Relaxed structures: Ba2SrTi3O9

In Ba2SrTi3O9, one Ti atom in 6 (site 3 of 3) was replaced by Ni, Ga or In. All runs used one cell of 30 atoms, in which the atoms and the lattice relaxed.

Ga substituting for Ti (site 3 of 3) in Ba2SrTi3O9 (P4mm), 1 in 6, spin-polarized, relaxed in PBE:
30
Lattice="-3.9707 3.9707 0 3.9707 3.9707 0 0 -3.9707 -12.3221" pbc="T T T"
O 0 -1.997 -11.967
O -1.997 0 -11.967
O 1.997 0 -11.967
O 0 1.997 -11.967
Ti 0 0 -11.929
Ti 0 3.971 -11.845
O 0 0 -10.05
O 0 3.971 -10.024
Sr -1.985 1.985 -9.918
Sr 1.985 1.985 -9.918
O 0 -1.987 -8.073
O -1.987 0 -8.073
O 1.987 0 -8.073
O 0 1.987 -8.073
Ti 0 0 -7.914
Ti 0 3.971 -7.888
O 0 0 -6.06
O 0 3.971 -6.051
Ba -1.985 1.985 -5.829
Ba 1.985 1.985 -5.829
O 0 1.966 -3.834
O -2.004 3.971 -3.834
O 2.004 3.971 -3.834
O 0 5.975 -3.834
Ga 0 3.971 -3.666
Ti 0 0 -3.649
O 0 0 -1.803
Ba -1.985 1.985 -1.689
Ba 1.985 1.985 -1.689
O 0 3.971 -1.676
